Relaxed structures: Nb3Mo4

One point defect at a time was put into Nb3Mo4: Nb vacancy (site 3 of 3); Mo-on-Nb antisite (site 3 of 3). The perfect cell has 28 atoms. Its lattice was held, and the atoms relaxed.

Nb3Mo4 (R3m), relaxed in PBEsol:
{"group": "R3m", "cell": {"a": 4.499, "c": 19.343}, "sites": [["Mo", "3a", 0, 0, 0.1416], ["Mo", "3a", 0, 0, 0.284], ["Mo", "3a", 0, 0, 0.4254], ["Mo", "3a", 0, 0, 0.7138], ["Nb", "3a", 0, 0, 0.5711], ["Nb", "3a", 0, 0, 0.8525], ["Nb", "3a", 0, 0, 0.9999]]}

A neutral Nb vacancy (site 3 of 3) in Nb3Mo4 (R3m), 28-atom cell, relaxed in r2SCAN:
{"group": "R3m", "cell": {"a": 9.058, "c": 19.536}, "sites": [["Mo", "3a", 0, 0, 0.214], ["Mo", "3a", 0, 0, 0.6409], ["Mo", "3a", 0, 0, 0.7803], ["Mo", "3a", 0, 0, 0.9235], ["Mo", "9b", 0.0009, 0.5004, 0.7841], ["Mo", "9b", 0.1673, 0.3347, 0.2594], ["Mo", "9b", 0.1675, 0.3351, 0.9746], ["Mo", "9b", 0.1679, 0.3358, 0.5475], ["Nb", "3a", 0, 0, 0.3531], ["Nb", "3a", 0, 0, 0.5003], ["Nb", "9b", 0.1673, 0.3346, 0.4046], ["Nb", "9b", 0.1678, 0.3355, 0.8333], ["Nb", "9b", 0.1748, 0.3496, 0.6866]]}

A neutral Nb vacancy (site 3 of 3) in Nb3Mo4 (R3m), 28-atom cell, relaxed in PBEsol:
{"group": "R3m", "cell": {"a": 8.998, "c": 19.343}, "sites": [["Mo", "3a", 0, 0, 0.2136], ["Mo", "3a", 0, 0, 0.6409], ["Mo", "3a", 0, 0, 0.7809], ["Mo", "3a", 0, 0, 0.9239], ["Mo", "9b", 0.001, 0.5005, 0.7841], ["Mo", "9b", 0.1672, 0.3343, 0.2594], ["Mo", "9b", 0.1675, 0.335, 0.9745], ["Mo", "9b", 0.1678, 0.3356, 0.5474], ["Nb", "3a", 0, 0, 0.3534], ["Nb", "3a", 0, 0, 0.5004], ["Nb", "9b", 0.1672, 0.3344, 0.4044], ["Nb", "9b", 0.1677, 0.3355, 0.8331], ["Nb", "9b", 0.1743, 0.3486, 0.6868]]}

A neutral Mo-on-Nb antisite (site 3 of 3) in Nb3Mo4 (R3m), 28-atom cell, relaxed in r2SCAN:
{"group": "R3m", "cell": {"a": 9.058, "c": 19.536}, "sites": [["Mo", "3a", 0, 0, 0.0709], ["Mo", "3a", 0, 0, 0.213], ["Mo", "3a", 0, 0, 0.6416], ["Mo", "3a", 0, 0, 0.7833], ["Mo", "3a", 0, 0, 0.926], ["Mo", "9b", 0.0001, 0.5, 0.9256], ["Mo", "9b", 0.0033, 0.5017, 0.7838], ["Mo", "9b", 0.1667, 0.3334, 0.9748], ["Mo", "9b", 0.1668, 0.3335, 0.5471], ["Nb", "3a", 0, 0, 0.3529], ["Nb", "3a", 0, 0, 0.5002], ["Nb", "9b", 0.0002, 0.5001, 0.0714], ["Nb", "9b", 0.1668, 0.3335, 0.8331], ["Nb", "9b", 0.1683, 0.3365, 0.6859]]}

A neutral Mo-on-Nb antisite (site 3 of 3) in Nb3Mo4 (R3m), 28-atom cell, relaxed in PBEsol:
{"group": "R3m", "cell": {"a": 8.998, "c": 19.343}, "sites": [["Mo", "3a", 0, 0, 0.0707], ["Mo", "3a", 0, 0, 0.213], ["Mo", "3a", 0, 0, 0.6415], ["Mo", "3a", 0, 0, 0.7835], ["Mo", "3a", 0, 0, 0.9261], ["Mo", "9b", 0, 0.5, 0.9257], ["Mo", "9b", 0.0001, 0.5, 0.6415], ["Mo", "9b", 0.0031, 0.5015, 0.7839], ["Mo", "9b", 0.1668, 0.3335, 0.5469], ["Nb", "3a", 0, 0, 0.3532], ["Nb", "3a", 0, 0, 0.5001], ["Nb", "9b", 0.0002, 0.5001, 0.0711], ["Nb", "9b", 0.1668, 0.3336, 0.8331], ["Nb", "9b", 0.1681, 0.3362, 0.6862]]}
